Magnetic moments of Ba3YFeO6 (R-3c)

The starting structure is that of Sr3ErRhO6 (R-3c), with Rh replaced by Fe, Er replaced by Y, and Sr replaced by Ba.

Method
VASP relaxed the atoms and the lattice in PBE+U, with PBE PAW potentials (O, Fe_pv, Y_sv, Ba_sv_GW), a 520 eV cutoff, Gaussian smearing of 0.05 eV, U = 5.3 eV on Fe d and 3×3×3 k-points along the computed cell's own vectors. r2SCAN was run once at that geometry, with no U, from the same starting spins. The spins are collinear and spin–orbit coupling is left out, so no moment has an orbital part. An atom's moment is the part within a sphere round it, so the atoms' moments needn't add up to the cell's. In a test, such moments on V to Ni lay typically 0.2 to 0.4 μB from measured ordered moments. In a test, a search of spin orders like the one below ended with antiparallel spins for three in four known antiferromagnets, and with parallel ones for seven in eight ferromagnets.

Computing times, on virtual CPUs of a shared server
Method | k-points | Work | Runs | Total CPU time
PBE+U (VASP) | 3×3×3 | 1 cell of 22 atoms, relaxed | 3 | 46 min
r2SCAN (VASP) | 3×3×3 | 1 cell of 22 atoms, fixed geometry | 1 | 44 min
A total includes any relaxation, mostly from another method's geometry, and further runs for band edges, spin states, other properties or references, whose cells and meshes can differ.

The PBE+U formation energy is against the pure elements, each relaxed by the same method but with no U on Fe. It includes the fitted corrections of Wang et al. (2021) that the Materials Project uses: −0.687 eV for each O and −2.256 eV for each Fe. In a test on known compounds, such values lay typically 0.05 eV per atom from measured enthalpies, and over 0.18 in one case of ten. It doesn't show whether the crystal is stable against other compounds.

Results
Net spin moment of the 22-atom cell: PBE+U gives 10.00 μB, r2SCAN gives 10.00 μB
Formation energy: PBE+U gives −2.958 eV/atom
Volume: PBE+U gives 16.56 Å³ per atom

In PBE+U the state given has parallel spins, and a gap at the computed k-points. Its spins started with sizes of 5 μB on Fe. The crystal was first relaxed from a start with parallel spins, and one other pattern of signs was then tried at that geometry. The first state is the one given. The other had antiparallel spins that cancel, and lay within 1 meV per atom of Fe of it, above or below. So small a difference leaves the true order open. The relaxation kept the symmetry of the atoms and their starting spins. Any distortions of under 0.02 Å were then averaged out.

Structure
The crystal is trigonal, R-3c (No. 167, hexagonal axes), with a = 10.411 Å, c = 11.643 Å. These and the sites are of the conventional cell, and the computed one has 22 atoms.

Element | Site | Position | Spin moment in PBE+U (μB) | Spin moment in r2SCAN (μB)
O | 36f | 0.1667, 0.1482, 0.1127 | 0.10 | 0.12
Fe | 6b | 0, 0, 0 | 4.23 | 4.06
Y | 6a | 0, 0, 1/4 | −0.01 | −0.01
Ba | 18e | 0, 0.6362, 1/4 | 0.01 | 0.00